Computed properties of ZrTi2CrC4 (C2/m)

The starting structure is that of TiNbC2 (R-3m), with Nb replaced by equal parts of Zr and Cr in one ordered arrangement.

How was it computed?
PBEsol: plane-wave DFT (VASP), gave the structure
PET-OMat-S: machine-learned potential, relaxed for itself
r2SCAN: meta-GGA DFT (VASP), at the PBEsol geometry
LDA: plane-wave DFT (GPAW), at the PBEsol geometry

Computing times, on virtual CPUs of a shared Intel Xeon server
Method | k-points | One run
PBEsol (VASP) | 12×12×7 | not given
LDA (GPAW) | 12×12×7 | 6.3 min on 8 CPUs
r2SCAN (VASP) | 12×12×7 | not given
PET-OMat-S | n/a | under 1 s on 1 CPU
One run is the wall time to compute the 8-atom cell from scratch, at fixed geometry with those k-points, plus any analysis of its bands, orbitals and charges, which differs between methods.

The formation energy's elemental references include diamond-cubic C. The density of states is a broadened average over interpolated bands, and can be 20% or more from the value at the Fermi level itself. The spins were started parallel, and another order may lie lower.

Where are the atoms?
{"space_group": "C2/m (No. 12)", "abc_angstrom": [10.154, 3.087, 5.286], "angles": [90, 99.41, 90], "sites": [["C", "4i", 0.1305, 0, 0.3614], ["C", "4i", 0.3771, 0, 0.1089], ["Ti", "4i", 0.7532, 0, 0.2461], ["Cr", "2a", 0, 0, 0], ["Zr", "2d", 0, 0.5, 0.5]]}

What does the calculation predict?
Property | Method and value
Formation energy (eV/atom) | PBEsol gives −0.570, PET-OMat-S gives −0.541
Spin moment per atom (μB) | PBEsol gives 0.15, r2SCAN gives 0.22, LDA gives 0.09
Volume per atom (Å³) | PBEsol gives 10.22, PET-OMat-S gives 10.52
Bulk modulus (GPa) | PET-OMat-S gives 227
Density of states at E_F (states/eV per atom) | PBEsol gives 0.44, r2SCAN gives 0.29, LDA gives 0.50

It has no band gap in PBEsol.

What is known of its stability?
At 0 K, PET-OMat-S finds it unstable, with imaginary vibration in a supercell of 64 atoms (down to 66i cm⁻¹).